Zr3W3Zn4 (Amm2)

Zr3W3Zn4 was built from Ti3W3Zn4 (Amm2; itself made from Ta3Ga2 by substitution) by replacing Ti by Zr.

Method
The geometry is from PBE (VASP, 450 eV cutoff) under symmetry constraints. Values from the machine-learned potential PET-OMAD-S follow a separate relaxation.

Computing times, on virtual CPUs of a shared server
Method | k-points | One run
PBE (VASP) | 10×5×5 | 4.3 min on 2 CPUs
PET-OMAD-S | n/a | under 1 s on 1 CPU
One run is the wall time to compute the 10-atom cell from scratch, at fixed geometry with those k-points, plus any analysis of its bands, orbitals and charges, which differs between methods.

A machine-learned potential finds that this structure, once disturbed, distorts and gains at least 21 meV per atom. The density of states is a broadened average over interpolated bands, and can be 20% or more from the value at the Fermi level itself.

Structure
data_Zr3W3Zn4
_symmetry_space_group_name_H-M 'Amm2'
_symmetry_Int_Tables_number 38
_cell_length_a 3.562
_cell_length_b 9.809
_cell_length_c 9.834
_cell_angle_alpha 90
_cell_angle_beta 90
_cell_angle_gamma 90
loop_
_atom_site_label
_atom_site_fract_x
_atom_site_fract_y
_atom_site_fract_z
Zr1 0.5 0 0.1792
Zr2 0.5 0.318 0.0029
Zn1 0 0.3802 0.4955
Zn2 0 0 0.3779
Zn3 0 0 0.6267
W1 0.5 0 0.8163
W2 0 0.2606 0.2515

Properties
Property | PBE | PET-OMAD-S
Formation energy (eV/atom) | 0.142 | 0.098
Volume per atom (Å³) | 17.18 | 16.40
Density of states at E_F (states/eV per atom) | 1.00 | n/a

It has no band gap in PBE, and the states at the Fermi level are mainly W d and Zr d.

Stability
At 0 K, PET-OMAD-S finds it unstable, with imaginary vibration at the zone centre (down to 26i cm⁻¹). In PBE it is unstable against its elements.